Relaxed structures: BaSrRu2O6

In BaSrRu2O6, one Ru atom in 6 was replaced by Nb, Sb or Bi. All runs used one cell of 30 atoms, in which the atoms and the lattice relaxed.

BaSrRu2O6 (I-42m), spin-polarized, relaxed in r2SCAN+D3(BJ):
{"group": "I-42m", "cell": {"a": 5.583, "c": 7.997}, "sites": [["Ba", "2b", 0, 0, 0.5], ["O", "4c", 0, 0.5, 0], ["O", "8i", 0.2209, 0.2209, 0.2416], ["Ru", "4d", 0, 0.5, 0.25], ["Sr", "2a", 0, 0, 0]]}

Nb substituting for Ru in BaSrRu2O6 (I-42m), 1 in 6, spin-polarized, relaxed in r2SCAN:
{"group": "I-4", "cell": {"a": 5.63, "c": 24.031}, "sites": [["Ba", "2a", 0, 0, 0], ["Ba", "4e", 0, 0, 0.335], ["Nb", "2c", 0, 0.5, 0.25], ["O", "4f", 0, 0.5, 0.1669], ["O", "4f", 0, 0.5, 0.5004], ["O", "4f", 0, 0.5, 0.6673], ["O", "8g", 0.2218, 0.7772, 0.0865], ["O", "8g", 0.2228, 0.7765, 0.4189], ["O", "8g", 0.2403, 0.2456, 0.2494], ["Ru", "2d", 0, 0.5, 0.75], ["Ru", "4f", 0, 0.5, 0.0827], ["Ru", "4f", 0, 0.5, 0.5837], ["Sr", "2b", 0, 0, 0.5], ["Sr", "4e", 0, 0, 0.1652]]}

Nb substituting for Ru in BaSrRu2O6 (I-42m), 1 in 6, spin-polarized, relaxed in PBEsol:
{"group": "I-4", "cell": {"a": 5.589, "c": 23.846}, "sites": [["Ba", "2a", 0, 0, 0], ["Ba", "4e", 0, 0, 0.3353], ["Nb", "2c", 0, 0.5, 0.25], ["O", "4f", 0, 0.5, 0.1665], ["O", "4f", 0, 0.5, 0.5008], ["O", "4f", 0, 0.5, 0.667], ["O", "8g", 0.2171, 0.7818, 0.0869], ["O", "8g", 0.2183, 0.7812, 0.4193], ["O", "8g", 0.2401, 0.2428, 0.2493], ["Ru", "2d", 0, 0.5, 0.75], ["Ru", "4f", 0, 0.5, 0.0823], ["Ru", "4f", 0, 0.5, 0.5836], ["Sr", "2b", 0, 0, 0.5], ["Sr", "4e", 0, 0, 0.1653]]}

Nb substituting for Ru in BaSrRu2O6 (I-42m), 1 in 6, spin-polarized, relaxed in r2SCAN+D3(BJ):
{"group": "I-4", "cell": {"a": 5.615, "c": 23.963}, "sites": [["Ba", "2a", 0, 0, 0], ["Ba", "4e", 0, 0, 0.335], ["Nb", "2c", 0, 0.5, 0.25], ["O", "4f", 0, 0.5, 0.1668], ["O", "4f", 0, 0.5, 0.5004], ["O", "4f", 0, 0.5, 0.6672], ["O", "8g", 0.2216, 0.7773, 0.0865], ["O", "8g", 0.2226, 0.7768, 0.4189], ["O", "8g", 0.24, 0.245, 0.2494], ["Ru", "2d", 0, 0.5, 0.75], ["Ru", "4f", 0, 0.5, 0.0826], ["Ru", "4f", 0, 0.5, 0.5837], ["Sr", "2b", 0, 0, 0.5], ["Sr", "4e", 0, 0, 0.1653]]}

Sb substituting for Ru in BaSrRu2O6 (I-42m), 1 in 6, spin-polarized, relaxed in r2SCAN:
{"group": "I-4", "cell": {"a": 5.62, "c": 24.17}, "sites": [["Ba", "2a", 0, 0, 0], ["Ba", "4e", 0, 0, 0.3357], ["O", "4f", 0, 0.5, 0.1672], ["O", "4f", 0, 0.5, 0.5], ["O", "4f", 0, 0.5, 0.6681], ["O", "8g", 0.1977, 0.2094, 0.2465], ["O", "8g", 0.2232, 0.7747, 0.0856], ["O", "8g", 0.224, 0.7746, 0.4191], ["Ru", "2d", 0, 0.5, 0.75], ["Ru", "4f", 0, 0.5, 0.0818], ["Ru", "4f", 0, 0.5, 0.5838], ["Sb", "2c", 0, 0.5, 0.25], ["Sr", "2b", 0, 0, 0.5], ["Sr", "4e", 0, 0, 0.1631]]}

Sb substituting for Ru in BaSrRu2O6 (I-42m), 1 in 6, spin-polarized, relaxed in PBEsol (doubtful):
{"group": "I-4", "cell": {"a": 5.589, "c": 23.938}, "sites": [["Ba", "2a", 0, 0, 0], ["Ba", "4e", 0, 0, 0.3364], ["O", "4f", 0, 0.5, 0.1661], ["O", "4f", 0, 0.5, 0.5013], ["O", "4f", 0, 0.5, 0.6677], ["O", "8g", 0.1953, 0.2016, 0.246], ["O", "8g", 0.2195, 0.7782, 0.0855], ["O", "8g", 0.2203, 0.7783, 0.4196], ["Ru", "2d", 0, 0.5, 0.75], ["Ru", "4f", 0, 0.5, 0.0809], ["Ru", "4f", 0, 0.5, 0.5841], ["Sb", "2c", 0, 0.5, 0.25], ["Sr", "2b", 0, 0, 0.5], ["Sr", "4e", 0, 0, 0.1622]]}

Sb substituting for Ru in BaSrRu2O6 (I-42m), 1 in 6, spin-polarized, relaxed in r2SCAN+D3(BJ):
{"group": "I-4", "cell": {"a": 5.604, "c": 24.099}, "sites": [["Ba", "2a", 0, 0, 0], ["Ba", "4e", 0, 0, 0.3357], ["O", "4f", 0, 0.5, 0.1672], ["O", "4f", 0, 0.5, 0.5001], ["O", "4f", 0, 0.5, 0.668], ["O", "8g", 0.1978, 0.209, 0.2464], ["O", "8g", 0.2231, 0.775, 0.0856], ["O", "8g", 0.2238, 0.7749, 0.4192], ["Ru", "2d", 0, 0.5, 0.75], ["Ru", "4f", 0, 0.5, 0.0818], ["Ru", "4f", 0, 0.5, 0.5837], ["Sb", "2c", 0, 0.5, 0.25], ["Sr", "2b", 0, 0, 0.5], ["Sr", "4e", 0, 0, 0.163]]}

Bi substituting for Ru in BaSrRu2O6 (I-42m), 1 in 6, spin-polarized, relaxed in r2SCAN:
{"group": "I-4", "cell": {"a": 5.687, "c": 24.55}, "sites": [["Ba", "2a", 0, 0, 0], ["Ba", "4e", 0, 0, 0.3376], ["Bi", "2c", 0, 0.5, 0.25], ["O", "4f", 0, 0.5, 0.1582], ["O", "4f", 0, 0.5, 0.5021], ["O", "4f", 0, 0.5, 0.6664], ["O", "8g", 0.1636, 0.7961, 0.7561], ["O", "8g", 0.2273, 0.7727, 0.4212], ["O", "8g", 0.2282, 0.2286, 0.9171], ["Ru", "2d", 0, 0.5, 0.75], ["Ru", "4f", 0, 0.5, 0.0794], ["Ru", "4f", 0, 0.5, 0.5817], ["Sr", "2b", 0, 0, 0.5], ["Sr", "4e", 0, 0, 0.1588]]}

Bi substituting for Ru in BaSrRu2O6 (I-42m), 1 in 6, spin-polarized, relaxed in PBEsol:
{"group": "I-4", "cell": {"a": 5.626, "c": 24.45}, "sites": [["Ba", "2a", 0, 0, 0], ["Ba", "4e", 0, 0, 0.3381], ["Bi", "2c", 0, 0.5, 0.25], ["O", "4f", 0, 0.5, 0.1584], ["O", "4f", 0, 0.5, 0.5023], ["O", "4f", 0, 0.5, 0.6664], ["O", "8g", 0.157, 0.8028, 0.7564], ["O", "8g", 0.222, 0.7769, 0.4213], ["O", "8g", 0.2232, 0.7762, 0.0832], ["Ru", "2d", 0, 0.5, 0.75], ["Ru", "4f", 0, 0.5, 0.0791], ["Ru", "4f", 0, 0.5, 0.5824], ["Sr", "2b", 0, 0, 0.5], ["Sr", "4e", 0, 0, 0.1581]]}

Bi substituting for Ru in BaSrRu2O6 (I-42m), 1 in 6, spin-polarized, relaxed in r2SCAN+D3(BJ):
{"group": "I-4", "cell": {"a": 5.669, "c": 24.484}, "sites": [["Ba", "2a", 0, 0, 0], ["Ba", "4e", 0, 0, 0.3375], ["Bi", "2c", 0, 0.5, 0.25], ["O", "4f", 0, 0.5, 0.1583], ["O", "4f", 0, 0.5, 0.5021], ["O", "4f", 0, 0.5, 0.6664], ["O", "8g", 0.1632, 0.7969, 0.7563], ["O", "8g", 0.2273, 0.7724, 0.4211], ["O", "8g", 0.2286, 0.2287, 0.9171], ["Ru", "2d", 0, 0.5, 0.75], ["Ru", "4f", 0, 0.5, 0.0794], ["Ru", "4f", 0, 0.5, 0.5818], ["Sr", "2b", 0, 0, 0.5], ["Sr", "4e", 0, 0, 0.1588]]}
